Computed properties of SrMg2Pt (Cmcm)

SrMg2Pt was derived from SrMg2Au (Cmcm) by replacing Au by Cu, then replacing Cu by Pt.

Structure relaxed by r2SCAN in the program VASP. Relaxed separately: PBEsol (VASP), the machine-learned potential PET-OMat-S and BEEF-vdW (VASP).

Computing times, on virtual CPUs of a shared AMD EPYC server
Method | k-points | One run
r2SCAN (VASP) | 10×10×5 | 4.4 min on 16 CPUs
PBEsol (VASP) | 10×10×5 | 1.9 min on 4 CPUs
BEEF-vdW (VASP) | 10×10×5 | 2.1 min on 6 CPUs
LAK (VASP) | 10×10×5 | 15 min on 6 CPUs
PET-OMat-S | n/a | under 1 s on 1 CPU
One run is the wall time to compute the 8-atom cell from scratch, at fixed geometry with those k-points, plus any analysis of its bands, orbitals and charges, which differs between methods.

Optical values are for the mean permittivity over polarisations, from direct transitions, broadened by 0.1 eV or more, and lack excitons, local fields and phonons. They have a k-mesh of their own (14×14×8), which can leave them a few per cent off. Free electrons have Gaussian fillings of 0.2 eV here, and an assumed damping of 0.1 eV. In tests on known metals, the reflectance of orange or red light was typically 5 points off, but up to 30 in coloured ones such as copper and gold. In tests on known crystals, the index and extinction at 193 nm were typically 0.1 off, and at times 0.6. BEEF-vdW is a GGA with nonlocal correlation for dispersion forces, fitted with surface chemistry in mind. The density of states is a broadened average over interpolated bands, and can be 20% or more from the value at the Fermi level itself. A review of the runs doubts the density of states, as the k-mesh, or the interpolation on it, may be too coarse.

{"space_group": "Cmcm (No. 63)", "abc_angstrom": [4.337, 11.293, 8.122], "angles": [90, 90, 90], "sites": [["Mg", "8f", 0, 0.6705, 0.0616], ["Sr", "4c", 0, 0.0516, 0.75], ["Pt", "4c", 0, 0.2307, 0.25]]}

At 0 K, PET-OMat-S finds no imaginary vibration in a supercell of 64 atoms.

Property | r2SCAN | PBEsol | PET-OMat-S | BEEF-vdW
Formation energy (eV/atom) | −0.651 | −0.582 | −0.611 | −0.607
Volume per atom (Å³) | 24.86 | 24.17 | 25.23 | 25.42
Reflectance at 589 nm (%) | 59.3 | 58.8 | n/a | n/a
Refractive index at 589 nm | 1.60 | 1.73 | n/a | n/a
Extinction coefficient at 193 nm | 1.27 | 1.21 | n/a | n/a
Bulk modulus (GPa) | n/a | n/a | 40 | n/a
Density of states at E_F (states/eV per atom) | 0.56 | 0.57 | n/a | 0.58

It has no band gap in r2SCAN.